Relaxed structures: Ba2PtAu

Hydrostatic pressure was applied to Ba2PtAu. The atoms and the lattice relaxed at each pressure.

Ba2PtAu (Amm2), relaxed in N12 (VASP):
{"group": "Amm2", "cell": {"a": 4.83, "b": 4.34, "c": 11.869}, "sites": [["Au", "2b", 0.5, 0, 0.5644], ["Ba", "2a", 0, 0, 0.0055], ["Ba", "2b", 0.5, 0, 0.2759], ["Pt", "2a", 0, 0, 0.7178]]}

Ba2PtAu (Amm2), relaxed in HSE12s (our DFT code):
{"group": "Amm2", "cell": {"a": 4.822, "b": 4.439, "c": 12.028}, "sites": [["Au", "2b", 0.5, 0, 0.567], ["Ba", "2a", 0, 0, 0.004], ["Ba", "2b", 0.5, 0, 0.2767], ["Pt", "2a", 0, 0, 0.7159]]}

Ba2PtAu (Amm2), relaxed in optB88-vdW (SIESTA):
{"group": "Amm2", "cell": {"a": 4.73, "b": 4.414, "c": 11.921}, "sites": [["Au", "2b", 0.5, 0, 0.5638], ["Ba", "2a", 0, 0, 0.0003], ["Ba", "2b", 0.5, 0, 0.2788], ["Pt", "2a", 0, 0, 0.7206]]}

Ba2PtAu (Amm2), at 1.5 GPa, relaxed in r2SCAN (our DFT code) (doubtful: two programs disagree under PBEsol):
{"group": "Amm2", "cell": {"a": 4.722, "b": 4.382, "c": 11.775}, "sites": [["Au", "2b", 0.5, 0, 0.5649], ["Ba", "2a", 0, 0, 0.0017], ["Ba", "2b", 0.5, 0, 0.2779], ["Pt", "2a", 0, 0, 0.7191]]}

Ba2PtAu (Amm2), at 1.5 GPa, relaxed in PBEsol (our DFT code) (doubtful: two programs disagree under PBEsol):
{"group": "Amm2", "cell": {"a": 4.638, "b": 4.313, "c": 11.576}, "sites": [["Au", "2b", 0.5, 0, 0.5665], ["Ba", "2a", 0, 0, 0.0004], ["Ba", "2b", 0.5, 0, 0.279], ["Pt", "2a", 0, 0, 0.7177]]}

Ba2PtAu (Amm2), at 1.5 GPa, relaxed in N12 (VASP):
{"group": "Amm2", "cell": {"a": 4.78, "b": 4.285, "c": 11.701}, "sites": [["Au", "2b", 0.5, 0, 0.5636], ["Ba", "2a", 0, 0, 0.0039], ["Ba", "2b", 0.5, 0, 0.2767], ["Pt", "2a", 0, 0, 0.7194]]}

Ba2PtAu (Amm2), at 1.5 GPa, relaxed in HSE06 (our DFT code):
{"group": "Amm2", "cell": {"a": 4.745, "b": 4.38, "c": 11.864}, "sites": [["Au", "2b", 0.5, 0, 0.5663], ["Ba", "2a", 0, 0, 0.002], ["Ba", "2b", 0.5, 0, 0.2778], ["Pt", "2a", 0, 0, 0.7175]]}

Ba2PtAu (Amm2), at 1.5 GPa, relaxed in optB88-vdW (SIESTA):
{"group": "Amm2", "cell": {"a": 4.69, "b": 4.371, "c": 11.815}, "sites": [["Au", "2b", 0.5, 0, 0.5633], ["Ba", "2a", 0, 0, 0.9997], ["Ba", "2b", 0.5, 0, 0.2793], ["Pt", "2a", 0, 0, 0.7213]]}

Ba2PtAu (Amm2), at 3 GPa, relaxed in r2SCAN (our DFT code) (doubtful: two programs disagree under PBEsol):
{"group": "Amm2", "cell": {"a": 4.678, "b": 4.335, "c": 11.658}, "sites": [["Au", "2b", 0.5, 0, 0.5642], ["Ba", "2a", 0, 0, 0.0008], ["Ba", "2b", 0.5, 0, 0.2785], ["Pt", "2a", 0, 0, 0.7201]]}

Ba2PtAu (Amm2), at 3 GPa, relaxed in PBEsol (our DFT code) (doubtful: two programs disagree under PBEsol):
{"group": "Amm2", "cell": {"a": 4.6, "b": 4.264, "c": 11.47}, "sites": [["Au", "2b", 0.5, 0, 0.5656], ["Ba", "2a", 0, 0, 0.9996], ["Ba", "2b", 0.5, 0, 0.2795], ["Pt", "2a", 0, 0, 0.7189]]}

Ba2PtAu (Amm2), at 3 GPa, relaxed in N12 (VASP):
{"group": "Amm2", "cell": {"a": 4.74, "b": 4.232, "c": 11.572}, "sites": [["Au", "2b", 0.5, 0, 0.5631], ["Ba", "2a", 0, 0, 0.0027], ["Ba", "2b", 0.5, 0, 0.2774], ["Pt", "2a", 0, 0, 0.7204]]}

Ba2PtAu (Amm2), at 3 GPa, relaxed in HSE06 (our DFT code):
{"group": "Amm2", "cell": {"a": 4.697, "b": 4.329, "c": 11.731}, "sites": [["Au", "2b", 0.5, 0, 0.5656], ["Ba", "2a", 0, 0, 0.0008], ["Ba", "2b", 0.5, 0, 0.2785], ["Pt", "2a", 0, 0, 0.7187]]}

Ba2PtAu (Amm2), at 3 GPa, relaxed in optB88-vdW (SIESTA):
{"group": "Amm2", "cell": {"a": 4.659, "b": 4.33, "c": 11.716}, "sites": [["Au", "2b", 0.5, 0, 0.5629], ["Ba", "2a", 0, 0, 0.9992], ["Ba", "2b", 0.5, 0, 0.2797], ["Pt", "2a", 0, 0, 0.7218]]}

Ba2PtAu (Amm2), at 6 GPa, relaxed in r2SCAN (our DFT code) (doubtful: two programs disagree under PBEsol):
{"group": "Amm2", "cell": {"a": 4.61, "b": 4.249, "c": 11.47}, "sites": [["Au", "2b", 0.5, 0, 0.5634], ["Ba", "2a", 0, 0, 0.9994], ["Ba", "2b", 0.5, 0, 0.2795], ["Pt", "2a", 0, 0, 0.7213]]}

Ba2PtAu (Amm2), at 6 GPa, relaxed in PBEsol (our DFT code) (doubtful: two programs disagree under PBEsol):
{"group": "Amm2", "cell": {"a": 4.547, "b": 4.171, "c": 11.296}, "sites": [["Au", "2b", 0.5, 0, 0.5644], ["Ba", "2a", 0, 0, 0.9983], ["Ba", "2b", 0.5, 0, 0.2805], ["Pt", "2a", 0, 0, 0.7204]]}

Ba2PtAu (Amm2), at 6 GPa, relaxed in N12 (VASP):
{"group": "Amm2", "cell": {"a": 4.68, "b": 4.131, "c": 11.378}, "sites": [["Au", "2b", 0.5, 0, 0.5625], ["Ba", "2a", 0, 0, 0.0008], ["Ba", "2b", 0.5, 0, 0.2788], ["Pt", "2a", 0, 0, 0.7214]]}

Ba2PtAu (Amm2), at 6 GPa, relaxed in r2SCAN+SOC (our DFT code):
{"group": "Amm2", "cell": {"a": 4.588, "b": 4.265, "c": 11.433}, "sites": [["Au", "2b", 0.5, 0, 0.5654], ["Ba", "2a", 0, 0, 0.9986], ["Ba", "2b", 0.5, 0, 0.2806], ["Pt", "2a", 0, 0, 0.719]]}

Ba2PtAu (Amm2), at 6 GPa, relaxed in HSE06 (our DFT code):
{"group": "Amm2", "cell": {"a": 4.628, "b": 4.236, "c": 11.514}, "sites": [["Au", "2b", 0.5, 0, 0.5646], ["Ba", "2a", 0, 0, 0.9992], ["Ba", "2b", 0.5, 0, 0.2797], ["Pt", "2a", 0, 0, 0.7202]]}

Ba2PtAu (Amm2), at 6 GPa, relaxed in HSE12s (our DFT code):
{"group": "Amm2", "cell": {"a": 4.64, "b": 4.243, "c": 11.512}, "sites": [["Au", "2b", 0.5, 0, 0.5646], ["Ba", "2a", 0, 0, 0.9994], ["Ba", "2b", 0.5, 0, 0.2793], ["Pt", "2a", 0, 0, 0.7202]]}

Ba2PtAu (Amm2), at 6 GPa, relaxed in optB88-vdW (SIESTA):
{"group": "Amm2", "cell": {"a": 4.605, "b": 4.25, "c": 11.548}, "sites": [["Au", "2b", 0.5, 0, 0.5623], ["Ba", "2a", 0, 0, 0.9983], ["Ba", "2b", 0.5, 0, 0.2804], ["Pt", "2a", 0, 0, 0.7227]]}
